Relaxed structures: In2SbSe

In In2SbSe, one In atom in 16 (next to 2 Sb and 4 Se) was replaced by Sn, Pb or Bi. All runs used one cell of 32 atoms, in which the atoms and the lattice relaxed.

In2SbSe (P4/mmm), relaxed in PBEsol:
{"group": "P4/mmm", "cell": {"a": 4.191, "c": 5.893}, "sites": [["In", "1a", 0, 0, 0], ["In", "1d", 0.5, 0.5, 0.5], ["Sb", "1b", 0, 0, 0.5], ["Se", "1c", 0.5, 0.5, 0]]}

In2SbSe (P4/mmm), relaxed in HSE06:
{"group": "P4/mmm", "cell": {"a": 4.225, "c": 5.907}, "sites": [["In", "1a", 0, 0, 0], ["In", "1d", 0.5, 0.5, 0.5], ["Sb", "1b", 0, 0, 0.5], ["Se", "1c", 0.5, 0.5, 0]]}

Sn substituting for In (next to 2 Sb and 4 Se) in In2SbSe (P4/mmm), 1 in 16, relaxed in r2SCAN:
{"group": "I4/mmm", "cell": {"a": 11.979, "c": 11.878}, "sites": [["In", "2b", 0, 0, 0.5], ["In", "4c", 0, 0.5, 0], ["In", "8h", 0.2494, 0.2494, 0.5], ["In", "16n", 0, 0.2501, 0.25], ["Sb", "4d", 0, 0.5, 0.25], ["Sb", "4e", 0, 0, 0.2545], ["Sb", "8f", 0.25, 0.25, 0.25], ["Se", "8i", 0, 0.2491, 0], ["Se", "8j", 0, 0.251, 0.5], ["Sn", "2a", 0, 0, 0]]}

Sn substituting for In (next to 2 Sb and 4 Se) in In2SbSe (P4/mmm), 1 in 16, relaxed in PBEsol:
{"group": "I4/mmm", "cell": {"a": 11.872, "c": 11.795}, "sites": [["In", "2b", 0, 0, 0.5], ["In", "4c", 0, 0.5, 0], ["In", "8h", 0.2496, 0.2496, 0.5], ["In", "16n", 0, 0.2501, 0.2502], ["Sb", "4d", 0, 0.5, 0.25], ["Sb", "4e", 0, 0, 0.2541], ["Sb", "8f", 0.25, 0.25, 0.25], ["Se", "8i", 0, 0.249, 0], ["Se", "8j", 0, 0.2508, 0.5], ["Sn", "2a", 0, 0, 0]]}

Sn substituting for In (next to 2 Sb and 4 Se) in In2SbSe (P4/mmm), 1 in 16, relaxed in HSE06:
{"group": "I4/mmm", "cell": {"a": 11.959, "c": 11.845}, "sites": [["In", "2b", 0, 0, 0.5], ["In", "4c", 0, 0.5, 0], ["In", "8h", 0.2493, 0.2493, 0.5], ["In", "16n", 0, 0.2501, 0.2499], ["Sb", "4d", 0, 0.5, 0.25], ["Sb", "4e", 0, 0, 0.2548], ["Sb", "8f", 0.25, 0.25, 0.25], ["Se", "8i", 0, 0.249, 0], ["Se", "8j", 0, 0.251, 0.5], ["Sn", "2a", 0, 0, 0]]}

Pb substituting for In (next to 2 Sb and 4 Se) in In2SbSe (P4/mmm), 1 in 16, relaxed in r2SCAN:
{"group": "I4/mmm", "cell": {"a": 11.993, "c": 11.911}, "sites": [["In", "2b", 0, 0, 0.5], ["In", "4c", 0, 0.5, 0], ["In", "8h", 0.2487, 0.2487, 0.5], ["In", "16n", 0, 0.2505, 0.25], ["Pb", "2a", 0, 0, 0], ["Sb", "4d", 0, 0.5, 0.25], ["Sb", "4e", 0, 0, 0.2595], ["Sb", "8f", 0.25, 0.25, 0.25], ["Se", "8i", 0, 0.2544, 0], ["Se", "8j", 0, 0.2509, 0.5]]}

Pb substituting for In (next to 2 Sb and 4 Se) in In2SbSe (P4/mmm), 1 in 16, relaxed in PBEsol:
{"group": "I4/mmm", "cell": {"a": 11.883, "c": 11.826}, "sites": [["In", "2b", 0, 0, 0.5], ["In", "4c", 0, 0.5, 0], ["In", "8h", 0.2487, 0.2487, 0.5], ["In", "16n", 0, 0.2504, 0.2498], ["Pb", "2a", 0, 0, 0], ["Sb", "4d", 0, 0.5, 0.25], ["Sb", "4e", 0, 0, 0.2585], ["Sb", "8f", 0.25, 0.25, 0.25], ["Se", "8i", 0, 0.2543, 0], ["Se", "8j", 0, 0.2508, 0.5]]}

Pb substituting for In (next to 2 Sb and 4 Se) in In2SbSe (P4/mmm), 1 in 16, relaxed in HSE06:
{"group": "I4/mmm", "cell": {"a": 11.973, "c": 11.877}, "sites": [["In", "2b", 0, 0, 0.5], ["In", "4c", 0, 0.5, 0], ["In", "8h", 0.2487, 0.2487, 0.5], ["In", "16n", 0, 0.2505, 0.25], ["Pb", "2a", 0, 0, 0], ["Sb", "4d", 0, 0.5, 0.25], ["Sb", "4e", 0, 0, 0.2599], ["Sb", "8f", 0.25, 0.25, 0.25], ["Se", "8i", 0, 0.2543, 0], ["Se", "8j", 0, 0.2509, 0.5]]}

Bi substituting for In (next to 2 Sb and 4 Se) in In2SbSe (P4/mmm), 1 in 16, relaxed in r2SCAN:
{"group": "I4/mmm", "cell": {"a": 12.002, "c": 11.932}, "sites": [["Bi", "2a", 0, 0, 0], ["In", "2b", 0, 0, 0.5], ["In", "4c", 0, 0.5, 0], ["In", "8h", 0.2482, 0.2482, 0.5], ["In", "16n", 0, 0.2504, 0.2512], ["Sb", "4d", 0, 0.5, 0.25], ["Sb", "4e", 0, 0, 0.2581], ["Sb", "8f", 0.25, 0.25, 0.25], ["Se", "8i", 0, 0.2481, 0], ["Se", "8j", 0, 0.2494, 0.5]]}

Bi substituting for In (next to 2 Sb and 4 Se) in In2SbSe (P4/mmm), 1 in 16, relaxed in PBEsol:
{"group": "I4/mmm", "cell": {"a": 11.893, "c": 11.84}, "sites": [["Bi", "2a", 0, 0, 0], ["In", "2b", 0, 0, 0.5], ["In", "4c", 0, 0.5, 0], ["In", "8h", 0.2483, 0.2483, 0.5], ["In", "16n", 0, 0.2504, 0.251], ["Sb", "4d", 0, 0.5, 0.25], ["Sb", "4e", 0, 0, 0.2576], ["Sb", "8f", 0.25, 0.25, 0.25], ["Se", "8i", 0, 0.249, 0], ["Se", "8j", 0, 0.2495, 0.5]]}

Bi substituting for In (next to 2 Sb and 4 Se) in In2SbSe (P4/mmm), 1 in 16, relaxed in HSE06:
{"group": "I4/mmm", "cell": {"a": 11.983, "c": 11.898}, "sites": [["Bi", "2a", 0, 0, 0], ["In", "2b", 0, 0, 0.5], ["In", "4c", 0, 0.5, 0], ["In", "8h", 0.2482, 0.2482, 0.5], ["In", "16n", 0, 0.2503, 0.251], ["Sb", "4d", 0, 0.5, 0.25], ["Sb", "4e", 0, 0, 0.2579], ["Sb", "8f", 0.25, 0.25, 0.25], ["Se", "8i", 0, 0.2472, 0], ["Se", "8j", 0, 0.249, 0.5]]}
